Relaxed structures: YAgS2

The amount of Zr in YAgS2 was varied, by putting it in place of one Y atom in cells of 32 and 16 atoms. In each cell the atoms and the lattice relaxed.

YAgS2 (P212121), relaxed in r2SCAN+D3(BJ)-ATM (our DFT code):
{"group": "P2_12_12_1", "cell": {"a": 4.059, "b": 6.558, "c": 13.176}, "sites": [["Ag", "4a", 0.0111, 0.201, 0.1192], ["S", "4a", 0.2438, 0.0948, 0.7275], ["S", "4a", 0.2474, 0.4843, 0.5258], ["Y", "4a", 0.2454, 0.2049, 0.3704]]}

YAgS2 (P212121), relaxed in HSE06 (our DFT code):
{"group": "P2_12_12_1", "cell": {"a": 4.086, "b": 6.623, "c": 13.188}, "sites": [["Ag", "4a", 0.0086, 0.2015, 0.1167], ["S", "4a", 0.2487, 0.521, 0.0268], ["S", "4a", 0.2499, 0.0932, 0.7272], ["Y", "4a", 0.2494, 0.7933, 0.8695]]}

YAgS2 (P212121), relaxed in HSEsol (VASP):
{"group": "P2_12_12_1", "cell": {"a": 4.05, "b": 6.483, "c": 13.06}, "sites": [["Ag", "4a", 0.0097, 0.2004, 0.1204], ["S", "4a", 0.2427, 0.0961, 0.7272], ["S", "4a", 0.2464, 0.4855, 0.5257], ["Y", "4a", 0.2435, 0.2039, 0.3708]]}

Zr substituting for Y in YAgS2 (P212121), 12.5% Zr, relaxed in r2SCAN (our DFT code):
32
Lattice="-4.0261 6.6202 -0.0295 -4.0306 -6.6223 0.0268 4.0324 -0.0564 13.1245" pbc="T T T"
S -3.011 -3.191 0.358
S -3.031 3.428 0.362
Ag -3.953 -5.283 1.598
Ag -4.086 1.381 1.58
Y -5.026 -1.956 1.737
Y -1.003 -1.93 1.752
S -3.028 -0.579 2.971
S -2.993 6.048 3.051
S -5.205 2.688 3.608
S -0.959 2.671 3.607
Y -3.065 1.387 4.836
Zr -3.06 -5.245 4.908
Ag 0.046 -2.02 5.003
Ag -3.94 -1.949 5.019
S -5.157 0.095 6.147
S -0.986 0.116 6.146
S -3.012 -3.502 6.854
S -3.045 3.172 6.899
Ag -1.856 -1.418 8.056
Ag -1.994 5.246 8.087
Y -1.012 1.891 8.217
Y -1.016 -4.764 8.28
S -3.02 0.502 9.487
S 0.974 0.557 9.548
S -0.994 3.862 10.115
S -0.995 -2.772 10.153
Y -3.018 -1.428 11.421
Y 1.017 -1.414 11.433
Ag -2.015 1.892 11.52
Ag 2.044 1.909 11.58
S -1.02 -0.172 12.802
S 3.031 -0.159 12.812

Zr substituting for Y in YAgS2 (P212121), 12.5% Zr, relaxed in PBEsol (our DFT code):
32
Lattice="-4.0084 6.4255 -0.0257 -3.9875 -6.4121 0.024 4.0003 -0.0564 12.9915" pbc="T T T"
S -2.921 -3.161 0.339
S -2.965 3.262 0.339
Ag -3.924 -5.117 1.677
Y -4.913 -1.913 1.674
Y -0.921 -1.878 1.701
Ag -4.062 1.354 1.661
S -2.936 -0.561 2.932
S -2.886 5.864 3.01
S -5.221 2.623 3.587
S -1.015 2.576 3.581
Y -3.115 1.33 4.82
Zr -3.095 -5.107 4.887
Ag -3.936 -1.887 4.877
Ag 0.055 -1.933 4.862
S -5.176 0.03 6.098
S -1.032 0.054 6.102
S -3.027 -3.324 6.763
S -3.083 3.15 6.809
Ag -1.878 -1.361 8.077
Y -1.078 1.87 8.108
Ag -1.999 5.087 8.101
Y -1.069 -4.597 8.161
S -3.062 0.51 9.387
S 0.894 0.548 9.441
S -0.931 3.766 10.018
S -0.918 -2.674 10.057
Y -2.917 -1.356 11.34
Ag -2.002 1.842 11.322
Y 1.082 -1.35 11.351
Ag 2.009 1.841 11.373
S -0.952 -0.09 12.688
S 3.067 -0.087 12.695

Zr substituting for Y in YAgS2 (P212121), 12.5% Zr, relaxed in r2SCAN+D3(BJ)-ATM (our DFT code):
32
Lattice="-4.0016 6.5838 -0.0314 -4.0081 -6.5871 0.0276 4.0105 -0.0583 13.09" pbc="T T T"
S -2.982 -3.185 0.354
S -3.001 3.397 0.355
Ag -3.93 -5.252 1.608
Ag -4.061 1.376 1.59
Y -4.983 -1.948 1.726
Y -0.982 -1.921 1.743
S -2.996 -0.576 2.964
S -2.959 6.016 3.041
S -5.188 2.677 3.597
S -0.97 2.657 3.596
Y -3.063 1.378 4.827
Zr -3.058 -5.217 4.901
Ag 0.046 -2.006 4.976
Ag -3.919 -1.94 4.993
S -5.138 0.081 6.133
S -0.993 0.104 6.131
S -3.005 -3.473 6.836
S -3.039 3.165 6.877
Ag -1.842 -1.416 8.049
Ag -1.974 5.212 8.078
Y -1.02 1.881 8.189
Y -1.024 -4.74 8.256
S -3.016 0.494 9.462
S 0.953 0.55 9.524
S -0.97 -2.762 10.128
S -0.97 3.838 10.086
Y -2.984 -1.422 11.396
Y 1.027 -1.406 11.408
Ag -2.003 1.875 11.473
Ag 2.033 1.891 11.533
S -1.002 -0.162 12.772
S 3.026 -0.15 12.782

Zr substituting for Y in YAgS2 (P212121), 12.5% Zr, relaxed in HSE06 (our DFT code):
32
Lattice="-4.0398 6.6462 -0.0289 -4.0218 -6.6347 0.0272 4.0333 -0.0633 13.1148" pbc="T T T"
S -3.016 -3.171 0.362
S -3.048 3.469 0.366
Ag -3.955 -5.289 1.589
Ag -4.084 1.395 1.565
Y -5.03 -1.951 1.744
Y -1.011 -1.929 1.755
S -3.031 -0.569 2.965
S -3.007 6.073 3.048
S -5.199 2.717 3.608
S -0.952 2.684 3.602
Y -3.066 1.399 4.824
Zr -3.048 -5.26 4.898
Ag 0.049 -2.012 5.03
Ag -3.943 -1.95 5.026
S -5.156 0.119 6.138
S -0.985 0.145 6.139
S -3.003 -3.536 6.845
S -3.044 3.159 6.899
Ag -1.858 -1.413 8.049
Ag -2.003 5.263 8.068
Y -1.012 1.894 8.223
Y -1.007 -4.784 8.271
S -3.022 0.509 9.482
S 0.979 0.553 9.539
S -1.004 -2.784 10.142
S -1.013 3.871 10.108
Y -3.022 -1.431 11.405
Y 1.012 -1.426 11.416
Ag -2.021 1.899 11.534
Ag 2.038 1.908 11.591
S -1.022 -0.195 12.785
S 3.03 -0.188 12.792

Zr substituting for Y in YAgS2 (P212121), 25% Zr, spin-polarized, relaxed in r2SCAN (our DFT code):
16
Lattice="3.9756 -0.0054 -0.0011 -0.0076 6.6232 -0.0459 -0.0041 -0.0943 13.0906" pbc="T T T"
S 0.994 3.432 0.347
Ag 0.004 1.387 1.61
Y 2.989 4.687 1.722
S 1.014 6.084 3.004
S 2.88 2.672 3.627
Zr 0.92 1.382 4.856
Ag 0.089 4.635 4.954
S 2.887 0.092 6.081
S 0.974 3.11 6.805
Ag 2.121 5.182 8.001
Y 2.965 1.818 8.181
S 0.962 0.47 9.477
S 2.983 3.802 10.071
Y 0.993 5.163 11.361
Ag 1.988 1.85 11.507
S 2.972 6.429 12.746

Zr substituting for Y in YAgS2 (P212121), 25% Zr, spin-polarized, relaxed in PBEsol (our DFT code):
16
Lattice="3.9389 -0.0089 0.001 -0.0137 6.4227 -0.0438 0.0029 -0.0881 12.9579" pbc="T T T"
S 1.042 3.255 0.333
Ag 3.925 1.345 1.687
Y 3.031 4.53 1.666
S 1.075 5.906 2.967
S 2.793 2.591 3.607
Zr 0.844 1.32 4.839
Ag 0.101 4.505 4.809
S 2.809 0.022 6.035
S 0.911 3.079 6.715
Ag 2.078 5.022 8.018
Y 2.868 1.781 8.071
S 0.888 0.454 9.374
S 3.028 3.689 9.979
Ag 1.964 1.783 11.301
Y 1.061 5.02 11.283
S 3.007 6.304 12.635

Zr substituting for Y in YAgS2 (P212121), 25% Zr, spin-polarized, relaxed in r2SCAN+D3(BJ)-ATM (our DFT code):
16
Lattice="3.9514 -0.005 -0.0002 -0.007 6.5873 -0.0475 -0.0011 -0.097 13.0588" pbc="T T T"
S 1.001 3.402 0.342
Ag 0.006 1.383 1.618
Y 2.985 4.661 1.712
S 1.024 6.055 2.994
S 2.849 2.662 3.619
Zr 0.901 1.374 4.849
Ag 0.091 4.612 4.928
S 2.859 0.08 6.068
S 0.957 3.104 6.789
Ag 2.107 5.149 7.993
Y 2.933 1.807 8.157
S 0.942 0.459 9.454
S 2.983 3.775 10.046
Y 1.005 5.131 11.337
Ag 1.983 1.832 11.465
S 2.969 6.401 12.717

Zr substituting for Y in YAgS2 (P212121), 25% Zr, spin-polarized, relaxed in HSE06 (our DFT code):
16
Lattice="3.9809 -0.0047 -0.0011 -0.0064 6.6465 -0.0467 -0.004 -0.0962 13.0579" pbc="T T T"
S 0.991 3.469 0.354
Ag 0.007 1.393 1.593
Y 2.991 4.708 1.725
S 1.007 6.106 3.001
S 2.889 2.683 3.619
Zr 0.917 1.387 4.829
Ag 0.08 4.652 4.96
S 2.89 0.11 6.057
S 0.985 3.092 6.789
Ag 2.111 5.201 7.965
Y 2.985 1.815 8.161
S 0.978 0.476 9.458
S 2.982 3.816 10.041
Y 0.991 5.175 11.324
Ag 2.004 1.86 11.498
S 2.974 6.427 12.708

Zr substituting for Y in YAgS2 (P212121), 25% Zr, spin-polarized, relaxed in HSEsol (VASP):
16
Lattice="3.9312 -0.0046 0.0009 -0.0065 6.5157 -0.0503 0.0025 -0.1023 12.9511" pbc="T T T"
S 1.005 3.357 0.336
Ag 0.007 1.367 1.622
Y 2.986 4.605 1.69
S 1.027 5.987 2.97
S 2.825 2.631 3.59
Zr 0.878 1.351 4.81
Ag 0.083 4.557 4.869
S 2.834 0.061 6.022
S 0.951 3.068 6.723
Ag 2.087 5.092 7.945
Y 2.916 1.783 8.08
S 0.936 0.457 9.379
S 2.984 3.736 9.961
Y 1.018 5.076 11.247
Ag 1.983 1.81 11.353
S 2.967 6.336 12.616
